Relaxed structures: InGa3PBi3

In InGa3PBi3, every Ga atom was replaced by B or Al. Each began in the structure of InGa3PBi3, and the atoms and the lattice relaxed within its symmetry.

InB3PBi3 (Pmm2), unstable to distortion according to a learned potential, relaxed in PBEsol (VASP) (doubtful: the result may have an error that comes from the set-up or the analysis):
{"group": "Pmm2", "cell": {"a": 3.596, "b": 8.566, "c": 5.387}, "sites": [["B", "1c", 0.5, 0, 0.5492], ["B", "2g", 0, 0.1772, 0.9633], ["Bi", "1b", 0, 0.5, 0.8801], ["Bi", "2h", 0.5, 0.1951, 0.2316], ["In", "1d", 0.5, 0.5, 0.4431], ["P", "1a", 0, 0, 0.7377]]}

InAl3PBi3 (Pmm2), relaxed in PBEsol (VASP) (doubtful: the result may have an error that comes from the set-up or the analysis):
{"group": "Pmm2", "cell": {"a": 4.369, "b": 8.81, "c": 6.177}, "sites": [["Al", "1c", 0.5, 0, 0.548], ["Al", "2g", 0, 0.2166, 0.9809], ["Bi", "1b", 0, 0.5, 0.7793], ["Bi", "2h", 0.5, 0.2236, 0.2434], ["In", "1d", 0.5, 0.5, 0.4815], ["P", "1a", 0, 0, 0.7425]]}

InAl3PBi3 (Pmm2), held on the lattice of InGa3PBi3, relaxed in r2SCAN (VASP) (doubtful: the result may have an error that comes from the set-up or the analysis):
{"group": "Pmm2", "cell": {"a": 4.362, "b": 8.882, "c": 6.207}, "sites": [["Al", "1c", 0.5, 0, 0.5447], ["Al", "2g", 0, 0.217, 0.9809], ["Bi", "1b", 0, 0.5, 0.7797], ["Bi", "2h", 0.5, 0.2245, 0.2437], ["In", "1d", 0.5, 0.5, 0.482], ["P", "1a", 0, 0, 0.7446]]}

InAl3PBi3 (Pmm2), held on the lattice of InGa3PBi3, relaxed in PBEsol (VASP) (doubtful: the result may have an error that comes from the set-up or the analysis):
{"group": "Pmm2", "cell": {"a": 4.329, "b": 8.85, "c": 6.195}, "sites": [["Al", "1c", 0.5, 0, 0.5472], ["Al", "2g", 0, 0.2168, 0.9799], ["Bi", "1b", 0, 0.5, 0.7802], ["Bi", "2h", 0.5, 0.2237, 0.2446], ["In", "1d", 0.5, 0.5, 0.4798], ["P", "1a", 0, 0, 0.7437]]}
